Relaxed structures: MnCoGa2

One point defect at a time was put into MnCoGa2: Ga-on-Mn antisite; Mn-on-Co antisite. The perfect cell has 32 atoms. Its lattice was held, and the atoms relaxed.

A neutral Ga-on-Mn antisite in MnCoGa2 (I4/mmm), 32-atom cell, spin-polarized, relaxed in PBEsol (GPAW):
{"group": "I4/mmm", "cell": {"a": 7.751, "c": 13.211}, "sites": [["Co", "4d", 0, 0.5, 0.25], ["Co", "4e", 0, 0, 0.2459], ["Co", "8h", 0.2382, 0.2382, 0.5], ["Ga", "2b", 0, 0, 0.5], ["Ga", "16n", 0, 0.2491, 0.1228], ["Ga", "16n", 0, 0.2561, 0.3684], ["Mn", "2a", 0, 0, 0], ["Mn", "4c", 0, 0.5, 0], ["Mn", "8f", 0.25, 0.25, 0.25]]}

A neutral Mn-on-Co antisite in MnCoGa2 (I4/mmm), 32-atom cell, spin-polarized, relaxed in PBEsol (GPAW):
{"group": "I4/mmm", "cell": {"a": 7.751, "c": 13.211}, "sites": [["Co", "2b", 0, 0, 0.5], ["Co", "4c", 0, 0.5, 0], ["Co", "8f", 0.25, 0.25, 0.25], ["Ga", "16n", 0, 0.2496, 0.3758], ["Ga", "16n", 0, 0.2518, 0.1262], ["Mn", "2a", 0, 0, 0], ["Mn", "4d", 0, 0.5, 0.25], ["Mn", "4e", 0, 0, 0.2498], ["Mn", "8h", 0.2472, 0.2472, 0]]}
